Relaxed structures: HfZrMnFe

One point defect at a time was put into HfZrMnFe: Zr vacancy; Zr-on-Hf antisite. The perfect cell has 32 atoms. Its lattice was held, and the atoms relaxed.

A neutral Zr vacancy in HfZrMnFe (F-43m), 32-atom cell, spin-polarized, relaxed in PBEsol:
{"group": "F-43m", "cell": {"a": 12.477}, "sites": [["Fe", "16e", 0.1227, 0.1227, 0.8773], ["Fe", "16e", 0.1247, 0.1247, 0.3753], ["Hf", "4a", 0, 0, 0], ["Hf", "4b", 0, 0, 0.5], ["Hf", "24g", 0.0083, 0.25, 0.75], ["Mn", "16e", 0.1242, 0.1242, 0.6242], ["Mn", "16e", 0.1258, 0.1258, 0.1258], ["Zr", "4c", 0.25, 0.25, 0.25], ["Zr", "24f", 0, 0, 0.2493]]}

A neutral Zr-on-Hf antisite in HfZrMnFe (F-43m), 32-atom cell, spin-polarized, relaxed in PBEsol:
{"group": "F-43m", "cell": {"a": 12.477}, "sites": [["Fe", "16e", 0.125, 0.125, 0.375], ["Fe", "16e", 0.1253, 0.1253, 0.8747], ["Hf", "4b", 0, 0, 0.5], ["Hf", "24g", 0, 0.25, 0.75], ["Mn", "16e", 0.125, 0.125, 0.625], ["Mn", "16e", 0.1251, 0.1251, 0.1251], ["Zr", "4a", 0, 0, 0], ["Zr", "4c", 0.25, 0.25, 0.25], ["Zr", "4d", 0.25, 0.25, 0.75], ["Zr", "24f", 0, 0, 0.2506]]}
